Relaxed structures: La4GeBiTe2

In La4GeBiTe2, one Bi atom in 4 was replaced by Mo, In or Sb. All runs used one cell of 32 atoms, in which the atoms and the lattice relaxed.

La4GeBiTe2 (P2/m), relaxed in r2SCAN:
{"group": "P2/m", "cell": {"a": 7.968, "b": 4.579, "c": 7.982, "beta": 109.27}, "sites": [["Bi", "1f", 0, 0.5, 0.5], ["Ge", "1a", 0, 0, 0], ["La", "2m", 0.2366, 0, 0.7592], ["La", "2n", 0.2296, 0.5, 0.2314], ["Te", "1e", 0.5, 0.5, 0], ["Te", "1g", 0.5, 0, 0.5]]}

La4GeBiTe2 (P2/m), relaxed in HISS:
{"group": "P2/m", "cell": {"a": 7.943, "b": 4.565, "c": 7.955, "beta": 109.28}, "sites": [["Bi", "1f", 0, 0.5, 0.5], ["Ge", "1a", 0, 0, 0], ["La", "2m", 0.236, 0, 0.759], ["La", "2n", 0.2294, 0.5, 0.2315], ["Te", "1e", 0.5, 0.5, 0], ["Te", "1g", 0.5, 0, 0.5]]}

Mo substituting for Bi in La4GeBiTe2 (P2/m), 1 in 4, relaxed in r2SCAN:
32
Lattice="-5.3832 -0.0004 -7.4864 8.006 9.1087 0.0385 8.0176 -9.1189 0.0291" pbc="T T T"
Te -1.385 2.27 -7.454
La 3.861 6.785 -5.753
La 3.859 -2.274 -5.728
La 0.085 -0.032 -5.708
La 3.848 2.275 -5.734
La 0.101 4.554 -5.695
La 8.185 0.155 -5.523
La 3.56 -6.807 -5.445
La 8.283 4.254 -5.343
Mo 9.538 2.656 -3.878
Te -2.672 -0.024 -3.752
Te 5.385 -4.546 -3.726
Bi 9.33 -2.283 -3.695
Bi 1.31 -2.225 -3.723
Te 5.302 -0.01 -3.709
Bi 1.312 2.258 -3.724
Te 5.271 4.55 -3.699
La 10.404 4.24 -2.1
La 10.506 0.144 -1.895
La 6.912 2.303 -1.851
La 6.789 -6.835 -1.695
La 10.53 -4.571 -1.712
La 6.765 -2.318 -1.677
La 2.528 -0.023 -1.729
La 6.762 6.845 -1.695
Ge 8.034 -4.552 -0.015
Te 4.001 -2.406 0.013
Te 12.011 -2.205 0.049
Ge 8.018 0.001 0.012
Te 12.01 2.279 0.046
Ge 7.961 4.524 0.034
Ge 7.98 9.073 0.032

Mo substituting for Bi in La4GeBiTe2 (P2/m), 1 in 4, relaxed in PBEsol:
32
Lattice="-5.2787 -0.0002 -7.3595 7.8576 8.9611 0.0326 7.8758 -8.9771 0.0189" pbc="T T T"
Te -1.349 2.233 -7.335
Ge 2.542 4.451 -7.329
La 3.817 -2.239 -5.624
La 0.07 -0.038 -5.619
La 3.802 2.233 -5.625
La 0.08 4.486 -5.601
La 3.81 6.677 -5.646
La 3.538 -6.716 -5.381
La 8.02 0.156 -5.432
La 8.101 4.198 -5.279
Mo 9.357 2.593 -3.807
Te 5.284 -4.481 -3.673
Bi 1.29 -2.197 -3.664
Te -2.617 -0.024 -3.697
Bi 1.289 2.218 -3.664
Bi 9.165 -2.25 -3.643
Te 5.206 -0.017 -3.649
Te 5.178 4.477 -3.642
La 10.233 4.184 -2.04
La 10.334 0.152 -1.881
La 6.788 2.26 -1.844
La 6.646 -6.734 -1.697
La 10.367 -4.497 -1.696
La 6.629 -2.281 -1.672
La 2.509 -0.028 -1.705
La 6.618 6.733 -1.682
Ge 7.883 -4.489 -0.02
Te 3.929 -2.404 0.008
Te 11.794 -2.151 0.037
Ge 7.876 -0.005 0.006
Te 11.792 2.247 0.038
Ge 7.832 8.928 0.024

Mo substituting for Bi in La4GeBiTe2 (P2/m), 1 in 4, relaxed in HSE06:
32
Lattice="-5.3557 0.0001 -7.4545 7.97 9.0763 0.0343 7.9807 -9.0856 0.0267" pbc="T T T"
Te 6.599 -2.197 -7.409
Te -1.375 2.261 -7.424
La 3.848 -2.266 -5.701
La 0.086 -0.033 -5.684
La 3.837 2.267 -5.709
La 0.105 4.537 -5.675
La 3.847 6.765 -5.728
La 8.146 0.156 -5.501
La 3.542 -6.778 -5.419
La 8.252 4.237 -5.32
Mo 9.508 2.662 -3.873
Te 5.36 -4.531 -3.714
Bi 9.288 -2.276 -3.683
Bi 1.304 -2.22 -3.708
Te -2.66 -0.02 -3.738
Te 5.277 -0.011 -3.696
Bi 1.308 2.249 -3.71
Te 5.252 4.536 -3.688
La 10.359 4.224 -2.103
La 10.461 0.144 -1.892
La 6.879 2.294 -1.851
La 6.754 -6.81 -1.697
La 10.484 -4.555 -1.709
La 6.732 -2.31 -1.676
La 2.518 -0.024 -1.724
La 6.728 6.821 -1.694
Ge 7.994 -4.539 -0.015
Te 3.981 -2.401 0.012
Ge 7.981 -0.001 0.011
Te 11.957 2.276 0.041
Ge 7.928 4.509 0.026
Ge 7.943 9.044 0.03

Mo substituting for Bi in La4GeBiTe2 (P2/m), 1 in 4, relaxed in HISS:
32
Lattice="-5.3615 0.0001 -7.4622 7.9814 9.0896 0.0322 7.9875 -9.0949 0.0281" pbc="T T T"
Te 6.606 -2.202 -7.416
Te -1.381 2.264 -7.428
La 3.845 -2.269 -5.709
La 0.088 -0.033 -5.688
La 3.837 2.274 -5.721
La 0.114 4.542 -5.681
La 3.85 6.775 -5.738
La 8.158 0.154 -5.513
La 3.534 -6.776 -5.415
La 8.274 4.242 -5.323
Mo 9.537 2.696 -3.893
Te 5.37 -4.534 -3.717
Bi 9.298 -2.276 -3.688
Bi 1.304 -2.219 -3.71
Te -2.666 -0.02 -3.739
Te 5.284 -0.009 -3.701
Bi 1.311 2.251 -3.714
Te 5.26 4.542 -3.692
La 10.371 4.227 -2.122
La 10.467 0.14 -1.889
La 6.882 2.297 -1.845
La 6.766 -6.816 -1.691
La 10.488 -4.56 -1.711
La 6.743 -2.311 -1.675
La 2.515 -0.024 -1.724
La 6.742 6.831 -1.695
Ge 8.003 -4.541 -0.016
Te 3.984 -2.404 0.012
Ge 7.988 0.001 0.01
Te 11.971 2.281 0.039
Ge 7.938 4.515 0.022
Ge 7.954 9.057 0.031

In substituting for Bi in La4GeBiTe2 (P2/m), 1 in 4, relaxed in r2SCAN:
{"group": "C2/m", "cell": {"a": 15.934, "b": 18.313, "c": 9.232, "beta": 125.27}, "sites": [["Bi", "2a", 0, 0, 0], ["Bi", "4g", 0, 0.2499, 0], ["Ge", "8j", 0.2486, 0.1255, 0.9991], ["In", "2b", 0, 0.5, 0], ["La", "4i", 0.2462, 0.5, 0.2304], ["La", "4i", 0.2493, 0, 0.2276], ["La", "8j", 0.0094, 0.377, 0.7645], ["La", "8j", 0.0116, 0.1255, 0.7635], ["La", "8j", 0.2488, 0.2498, 0.229], ["Te", "2c", 0, 0, 0.5], ["Te", "2d", 0, 0.5, 0.5], ["Te", "4h", 0, 0.2514, 0.5], ["Te", "8j", 0.2488, 0.1253, 0.4972]]}

In substituting for Bi in La4GeBiTe2 (P2/m), 1 in 4, relaxed in PBEsol:
{"group": "C2/m", "cell": {"a": 15.652, "b": 18.029, "c": 9.065, "beta": 125.23}, "sites": [["Bi", "2d", 0, 0.5, 0.5], ["Bi", "4h", 0, 0.2497, 0.5], ["Ge", "8j", 0.2492, 0.3748, 0.9991], ["In", "2c", 0, 0, 0.5], ["La", "4i", 0.2488, 0, 0.7633], ["La", "4i", 0.25, 0.5, 0.7689], ["La", "8j", 0.0082, 0.124, 0.7566], ["La", "8j", 0.0097, 0.3744, 0.7591], ["La", "8j", 0.2493, 0.2502, 0.7667], ["Te", "2a", 0, 0, 0], ["Te", "2b", 0, 0.5, 0], ["Te", "4g", 0, 0.2487, 0], ["Te", "8j", 0.2493, 0.3749, 0.5004]]}

In substituting for Bi in La4GeBiTe2 (P2/m), 1 in 4, relaxed in HSE06:
{"group": "C2/m", "cell": {"a": 15.873, "b": 18.24, "c": 9.192, "beta": 125.3}, "sites": [["Bi", "2a", 0, 0, 0], ["Bi", "4g", 0, 0.25, 0], ["Ge", "8j", 0.2487, 0.1255, 0.9991], ["In", "2b", 0, 0.5, 0], ["La", "4i", 0.2468, 0.5, 0.2317], ["La", "4i", 0.2493, 0, 0.228], ["La", "8j", 0.0089, 0.3768, 0.7634], ["La", "8j", 0.0115, 0.1256, 0.7635], ["La", "8j", 0.2488, 0.2496, 0.2293], ["Te", "2c", 0, 0, 0.5], ["Te", "2d", 0, 0.5, 0.5], ["Te", "4h", 0, 0.2512, 0.5], ["Te", "8j", 0.2487, 0.1253, 0.497]]}

In substituting for Bi in La4GeBiTe2 (P2/m), 1 in 4, relaxed in HISS:
{"group": "C2/m", "cell": {"a": 15.888, "b": 18.261, "c": 9.206, "beta": 125.27}, "sites": [["Bi", "2a", 0, 0, 0], ["Bi", "4g", 0, 0.2499, 0], ["Ge", "8j", 0.2486, 0.1255, 0.9991], ["In", "2b", 0, 0.5, 0], ["La", "4i", 0.2461, 0.5, 0.2307], ["La", "4i", 0.2491, 0, 0.2272], ["La", "8j", 0.0092, 0.377, 0.7646], ["La", "8j", 0.012, 0.1256, 0.7644], ["La", "8j", 0.2486, 0.2497, 0.2285], ["Te", "2c", 0, 0, 0.5], ["Te", "2d", 0, 0.5, 0.5], ["Te", "4h", 0, 0.2512, 0.5], ["Te", "8j", 0.2486, 0.1254, 0.4968]]}

Sb substituting for Bi in La4GeBiTe2 (P2/m), 1 in 4, relaxed in r2SCAN:
{"group": "C2/m", "cell": {"a": 15.93, "b": 18.297, "c": 9.222, "beta": 125.35}, "sites": [["Bi", "2a", 0, 0, 0], ["Bi", "4g", 0, 0.25, 0], ["Ge", "8j", 0.2499, 0.3751, 0.0003], ["La", "4i", 0.2472, 0.5, 0.2285], ["La", "4i", 0.2492, 0, 0.2294], ["La", "8j", 0.0108, 0.3763, 0.7652], ["La", "8j", 0.0114, 0.1252, 0.763], ["La", "8j", 0.2492, 0.2499, 0.2297], ["Sb", "2b", 0, 0.5, 0], ["Te", "2c", 0, 0, 0.5], ["Te", "2d", 0, 0.5, 0.5], ["Te", "4h", 0, 0.2509, 0.5], ["Te", "8j", 0.2499, 0.125, 0.4998]]}

Sb substituting for Bi in La4GeBiTe2 (P2/m), 1 in 4, relaxed in PBEsol:
{"group": "C2/m", "cell": {"a": 15.633, "b": 18.033, "c": 9.059, "beta": 125.17}, "sites": [["Bi", "2d", 0, 0.5, 0.5], ["Bi", "4h", 0, 0.25, 0.5], ["Ge", "8j", 0.2498, 0.1249, 0.9995], ["La", "4i", 0.2477, 0, 0.7643], ["La", "4i", 0.2498, 0.5, 0.7673], ["La", "8j", 0.0093, 0.1237, 0.7563], ["La", "8j", 0.0099, 0.3748, 0.7598], ["La", "8j", 0.2499, 0.2501, 0.7672], ["Sb", "2c", 0, 0, 0.5], ["Te", "2a", 0, 0, 0], ["Te", "2b", 0, 0.5, 0], ["Te", "4g", 0, 0.2489, 0], ["Te", "8j", 0.2498, 0.375, 0.4999]]}

Sb substituting for Bi in La4GeBiTe2 (P2/m), 1 in 4, relaxed in HSE06:
{"group": "C2/m", "cell": {"a": 15.857, "b": 18.226, "c": 9.179, "beta": 125.33}, "sites": [["Bi", "2d", 0, 0.5, 0.5], ["Bi", "4h", 0, 0.25, 0.5], ["Ge", "8j", 0.2499, 0.1249, 0.9995], ["La", "4i", 0.2472, 0, 0.7654], ["La", "4i", 0.2492, 0.5, 0.7685], ["La", "8j", 0.0106, 0.1237, 0.7563], ["La", "8j", 0.0112, 0.3748, 0.7597], ["La", "8j", 0.2493, 0.2501, 0.7683], ["Sb", "2c", 0, 0, 0.5], ["Te", "2a", 0, 0, 0], ["Te", "2b", 0, 0.5, 0], ["Te", "4g", 0, 0.2491, 0], ["Te", "8j", 0.2499, 0.375, 0.4999]]}

Sb substituting for Bi in La4GeBiTe2 (P2/m), 1 in 4, relaxed in HISS:
{"group": "C2/m", "cell": {"a": 15.88, "b": 18.242, "c": 9.191, "beta": 125.35}, "sites": [["Bi", "2a", 0, 0, 0], ["Bi", "4g", 0, 0.25, 0], ["Ge", "8j", 0.2499, 0.3751, 0.0003], ["La", "4i", 0.2471, 0.5, 0.2283], ["La", "4i", 0.2491, 0, 0.2292], ["La", "8j", 0.011, 0.3762, 0.7657], ["La", "8j", 0.0117, 0.1252, 0.7636], ["La", "8j", 0.2491, 0.2499, 0.2295], ["Sb", "2b", 0, 0.5, 0], ["Te", "2c", 0, 0, 0.5], ["Te", "2d", 0, 0.5, 0.5], ["Te", "4h", 0, 0.2509, 0.5], ["Te", "8j", 0.2499, 0.125, 0.4998]]}
